Relaxed structures: CoPt

In CoPt, one Pt atom in 16 was replaced by As or Mo. All runs used one cell of 32 atoms, in which the atoms and the lattice relaxed.

CoPt (P4/mmm), spin-polarized, relaxed in SOGGA11 (VASP):
{"group": "P4/mmm", "cell": {"a": 2.688, "c": 3.752}, "sites": [["Co", "1a", 0, 0, 0], ["Pt", "1d", 0.5, 0.5, 0.5]]}

As substituting for Pt in CoPt (P4/mmm), 1 in 16, spin-polarized, relaxed in r2SCAN (our DFT code):
{"group": "I4/mmm", "cell": {"a": 7.54, "c": 15.103}, "sites": [["As", "2b", 0, 0, 0.5], ["Co", "16n", 0, 0.2508, 0.1242], ["Co", "16n", 0, 0.2522, 0.3724], ["Pt", "2a", 0, 0, 0], ["Pt", "4c", 0, 0.5, 0], ["Pt", "4d", 0, 0.5, 0.25], ["Pt", "4e", 0, 0, 0.2475], ["Pt", "8f", 0.25, 0.25, 0.25], ["Pt", "8h", 0.2463, 0.2463, 0.5]]}

As substituting for Pt in CoPt (P4/mmm), 1 in 16, spin-polarized, relaxed in PBEsol (our DFT code):
{"group": "I4/mmm", "cell": {"a": 7.501, "c": 14.696}, "sites": [["As", "2b", 0, 0, 0.5], ["Co", "16n", 0, 0.2497, 0.1253], ["Co", "16n", 0, 0.2506, 0.3744], ["Pt", "2a", 0, 0, 0], ["Pt", "4c", 0, 0.5, 0], ["Pt", "4d", 0, 0.5, 0.25], ["Pt", "4e", 0, 0, 0.2507], ["Pt", "8f", 0.25, 0.25, 0.25], ["Pt", "8h", 0.2486, 0.2486, 0.5]]}

As substituting for Pt in CoPt (P4/mmm), 1 in 16, spin-polarized, relaxed in SOGGA11 (VASP):
{"group": "I4/mmm", "cell": {"a": 7.584, "c": 15.087}, "sites": [["As", "2b", 0, 0, 0.5], ["Co", "16n", 0, 0.2497, 0.1252], ["Co", "16n", 0, 0.2533, 0.3736], ["Pt", "2a", 0, 0, 0], ["Pt", "4c", 0, 0.5, 0], ["Pt", "4d", 0, 0.5, 0.25], ["Pt", "4e", 0, 0, 0.251], ["Pt", "8f", 0.25, 0.25, 0.25], ["Pt", "8h", 0.2485, 0.2485, 0.5]]}

Mo substituting for Pt in CoPt (P4/mmm), 1 in 16, spin-polarized, relaxed in r2SCAN (our DFT code) (doubtful):
{"group": "I4/mmm", "cell": {"a": 7.567, "c": 14.904}, "sites": [["Co", "16n", 0, 0.2473, 0.1254], ["Co", "16n", 0, 0.2475, 0.3753], ["Mo", "2b", 0, 0, 0.5], ["Pt", "2a", 0, 0, 0], ["Pt", "4c", 0, 0.5, 0], ["Pt", "4d", 0, 0.5, 0.25], ["Pt", "4e", 0, 0, 0.2524], ["Pt", "8f", 0.25, 0.25, 0.25], ["Pt", "8h", 0.248, 0.248, 0.5]]}

Mo substituting for Pt in CoPt (P4/mmm), 1 in 16, spin-polarized, relaxed in PBEsol (our DFT code) (doubtful):
{"group": "I4/mmm", "cell": {"a": 7.516, "c": 14.592}, "sites": [["Co", "16n", 0, 0.2454, 0.3756], ["Co", "16n", 0, 0.2492, 0.125], ["Mo", "2b", 0, 0, 0.5], ["Pt", "2a", 0, 0, 0], ["Pt", "4c", 0, 0.5, 0], ["Pt", "4d", 0, 0.5, 0.25], ["Pt", "4e", 0, 0, 0.25], ["Pt", "8f", 0.25, 0.25, 0.25], ["Pt", "8h", 0.248, 0.248, 0.5]]}

Mo substituting for Pt in CoPt (P4/mmm), 1 in 16, spin-polarized, relaxed in SOGGA11 (VASP) (doubtful):
{"group": "I4/mmm", "cell": {"a": 7.595, "c": 14.955}, "sites": [["Co", "16n", 0, 0.2457, 0.3755], ["Co", "16n", 0, 0.2491, 0.1249], ["Mo", "2b", 0, 0, 0.5], ["Pt", "2a", 0, 0, 0], ["Pt", "4c", 0, 0.5, 0], ["Pt", "4d", 0, 0.5, 0.25], ["Pt", "4e", 0, 0, 0.2503], ["Pt", "8f", 0.25, 0.25, 0.25], ["Pt", "8h", 0.2475, 0.2475, 0.5]]}
